Relaxed structures: AlVNb2O8

In AlVNb2O8, the spins of the V atoms were started parallel, alternating in sign from one plane of V to the next, or absent. Indices refer to the conventional cell of the ordered crystal (Cm). The atoms, the lattice and the sizes of the moments relaxed in each state.

AlVNb2O8 (Cm), spins ferromagnetic, relaxed in r2SCAN (VASP):
{"group": "Cm", "cell": {"a": 12.374, "b": 3.793, "c": 6.582, "beta": 107.69}, "sites": [["Al", "2a", 0.2996, 0.5, 0.685], ["Nb", "2a", 0.1018, 0, 0.7267], ["Nb", "2a", 0.3941, 0.5, 0.2622], ["O", "2a", 0.0522, 0, 0.3638], ["O", "2a", 0.1392, 0, 0.014], ["O", "2a", 0.1416, 0.5, 0.6985], ["O", "2a", 0.2448, 0.5, 0.3692], ["O", "2a", 0.2633, 0, 0.6518], ["O", "2a", 0.3577, 0.5, 0.976], ["O", "2a", 0.3633, 0, 0.2938], ["O", "2a", 0.4421, 0.5, 0.641], ["V", "2a", 0.2003, 0, 0.3179]]}

AlVNb2O8 (Cm), spins ferromagnetic, relaxed in PBEsol (VASP):
{"group": "Cm", "cell": {"a": 12.355, "b": 3.782, "c": 6.538, "beta": 107.67}, "sites": [["Al", "2a", 0.2997, 0.5, 0.6852], ["Nb", "2a", 0.1021, 0, 0.7247], ["Nb", "2a", 0.3941, 0.5, 0.266], ["O", "2a", 0.0535, 0, 0.3632], ["O", "2a", 0.1407, 0, 0.016], ["O", "2a", 0.1421, 0.5, 0.6996], ["O", "2a", 0.2424, 0.5, 0.3633], ["O", "2a", 0.2635, 0, 0.65], ["O", "2a", 0.3579, 0.5, 0.9778], ["O", "2a", 0.3625, 0, 0.2992], ["O", "2a", 0.442, 0.5, 0.6392], ["V", "2a", 0.1995, 0, 0.3157]]}

AlVNb2O8 (Cm), spins alternating (001) planes, relaxed in r2SCAN (VASP):
{"group": "Cm", "cell": {"a": 12.368, "b": 3.793, "c": 6.581, "beta": 107.65}, "sites": [["Al", "2a", 0.2006, 0, 0.3149], ["Nb", "2a", 0.1058, 0, 0.7378], ["Nb", "2a", 0.3983, 0.5, 0.2733], ["O", "2a", 0.058, 0, 0.3591], ["O", "2a", 0.1365, 0.5, 0.706], ["O", "2a", 0.1425, 0, 0.024], ["O", "2a", 0.2368, 0.5, 0.348], ["O", "2a", 0.2552, 0, 0.6308], ["O", "2a", 0.3586, 0, 0.3018], ["O", "2a", 0.3606, 0.5, 0.986], ["O", "2a", 0.4477, 0.5, 0.6364], ["V", "2a", 0.2995, 0.5, 0.682]]}

AlVNb2O8 (Cm), spins alternating (001) planes, relaxed in PBEsol (VASP):
{"group": "Cm", "cell": {"a": 12.341, "b": 3.785, "c": 6.536, "beta": 107.68}, "sites": [["Al", "2a", 0.2995, 0.5, 0.6852], ["Nb", "2a", 0.1021, 0, 0.7246], ["Nb", "2a", 0.394, 0.5, 0.2661], ["O", "2a", 0.0535, 0, 0.363], ["O", "2a", 0.1411, 0, 0.0161], ["O", "2a", 0.142, 0.5, 0.6997], ["O", "2a", 0.2417, 0.5, 0.3623], ["O", "2a", 0.2636, 0, 0.6499], ["O", "2a", 0.3578, 0.5, 0.9778], ["O", "2a", 0.3629, 0, 0.3001], ["O", "2a", 0.4418, 0.5, 0.6393], ["V", "2a", 0.1999, 0, 0.3158]]}

AlVNb2O8 (Cm), spins alternating (010) planes, relaxed in r2SCAN (VASP):
{"group": "Cm", "cell": {"a": 12.37, "b": 3.793, "c": 6.582, "beta": 107.68}, "sites": [["Al", "2a", 0.2996, 0.5, 0.6851], ["Nb", "2a", 0.1018, 0, 0.7268], ["Nb", "2a", 0.394, 0.5, 0.2622], ["O", "2a", 0.0522, 0, 0.3637], ["O", "2a", 0.1394, 0, 0.014], ["O", "2a", 0.1415, 0.5, 0.6982], ["O", "2a", 0.2447, 0.5, 0.3691], ["O", "2a", 0.2633, 0, 0.6519], ["O", "2a", 0.3577, 0.5, 0.976], ["O", "2a", 0.3634, 0, 0.294], ["O", "2a", 0.4421, 0.5, 0.6409], ["V", "2a", 0.2003, 0, 0.3181]]}

AlVNb2O8 (Cm), spins alternating (010) planes, relaxed in PBEsol (VASP):
{"group": "Cm", "cell": {"a": 12.347, "b": 3.784, "c": 6.536, "beta": 107.69}, "sites": [["Al", "2a", 0.2995, 0.5, 0.6852], ["Nb", "2a", 0.102, 0, 0.7242], ["Nb", "2a", 0.394, 0.5, 0.2662], ["O", "2a", 0.0535, 0, 0.3636], ["O", "2a", 0.1411, 0, 0.0161], ["O", "2a", 0.142, 0.5, 0.7], ["O", "2a", 0.2418, 0.5, 0.3623], ["O", "2a", 0.2635, 0, 0.6498], ["O", "2a", 0.3579, 0.5, 0.9779], ["O", "2a", 0.3631, 0, 0.3002], ["O", "2a", 0.4417, 0.5, 0.6393], ["V", "2a", 0.1998, 0, 0.3152]]}

AlVNb2O8 (started in Cm), spins alternating (110) planes, relaxed in r2SCAN (VASP):
24
Lattice="1.8763 -6.178 0.0013 -6.5874 -0.0075 -0.0025 0 2.329 -7.222" pbc="T T T"
O -2.519 -3.266 -7.033
Nb -0.303 -2.71 -6.854
O -5.144 -2.297 -6.72
V -3.367 -1.611 -6.498
O -1.402 -0.902 -6.27
O -4.135 0.221 -5.909
O -0.644 -2.851 -4.906
O -3.193 -1.705 -4.536
Al -1.322 -1.084 -4.336
O 0.378 -0.431 -4.126
Nb -4.464 -0.028 -3.996
O -2.152 0.512 -3.822
O -2.519 -4.43 -3.422
Nb -0.303 -3.874 -3.243
O -5.144 -3.461 -3.109
V -3.367 -2.775 -2.887
O -1.402 -2.067 -2.659
O -4.135 -0.944 -2.298
O -0.644 -4.016 -1.295
O -3.193 -2.87 -0.925
Al -1.322 -2.248 -0.725
O 0.378 -1.596 -0.515
Nb -4.464 -1.193 -0.385
O -2.152 -0.653 -0.211

AlVNb2O8 (started in Cm), spins alternating (110) planes, relaxed in PBEsol (VASP):
24
Lattice="1.8615 -6.1601 0.0068 -6.5401 -0.0089 -0.0022 0.0007 2.3289 -7.2126" pbc="T T T"
O -2.517 -3.236 -7.017
Nb -0.32 -2.694 -6.841
O -5.102 -2.261 -6.7
V -3.364 -1.598 -6.486
O -1.405 -0.894 -6.259
O -4.062 0.241 -5.894
O -0.631 -2.844 -4.897
O -3.184 -1.731 -4.538
Al -1.31 -1.082 -4.329
O 0.386 -0.433 -4.12
Nb -4.41 -0.028 -3.989
O -2.146 0.507 -3.817
O -2.517 -4.4 -3.411
Nb -0.321 -3.858 -3.235
O -5.102 -3.426 -3.093
V -3.364 -2.763 -2.88
O -1.406 -2.059 -2.653
O -4.063 -0.923 -2.288
O -0.631 -4.008 -1.291
O -3.185 -2.896 -0.931
Al -1.31 -2.247 -0.723
O 0.385 -1.597 -0.513
Nb -4.41 -1.192 -0.383
O -2.146 -0.658 -0.21

AlVNb2O8 (Cm), no spin, relaxed in r2SCAN (VASP) (doubtful):
{"group": "Cm", "cell": {"a": 12.157, "b": 3.817, "c": 6.546, "beta": 107.41}, "sites": [["Al", "2a", 0.2972, 0.5, 0.684], ["Nb", "2a", 0.1019, 0, 0.7246], ["Nb", "2a", 0.3914, 0.5, 0.2623], ["O", "2a", 0.0554, 0, 0.3604], ["O", "2a", 0.1411, 0.5, 0.7015], ["O", "2a", 0.1443, 0, 0.0191], ["O", "2a", 0.2382, 0.5, 0.3625], ["O", "2a", 0.2637, 0, 0.6472], ["O", "2a", 0.3556, 0.5, 0.9753], ["O", "2a", 0.3688, 0, 0.3101], ["O", "2a", 0.4405, 0.5, 0.64], ["V", "2a", 0.2019, 0, 0.3128]]}

AlVNb2O8 (Cm), no spin, relaxed in PBEsol (VASP):
{"group": "Cm", "cell": {"a": 12.032, "b": 3.838, "c": 6.511, "beta": 107.41}, "sites": [["Al", "2a", 0.2957, 0.5, 0.6839], ["Nb", "2a", 0.102, 0, 0.7216], ["Nb", "2a", 0.3899, 0.5, 0.2647], ["O", "2a", 0.057, 0, 0.3618], ["O", "2a", 0.1399, 0.5, 0.7036], ["O", "2a", 0.1464, 0, 0.0206], ["O", "2a", 0.2339, 0.5, 0.3571], ["O", "2a", 0.2637, 0, 0.6455], ["O", "2a", 0.3556, 0.5, 0.9767], ["O", "2a", 0.372, 0, 0.315], ["O", "2a", 0.4393, 0.5, 0.6379], ["V", "2a", 0.2045, 0, 0.3116]]}
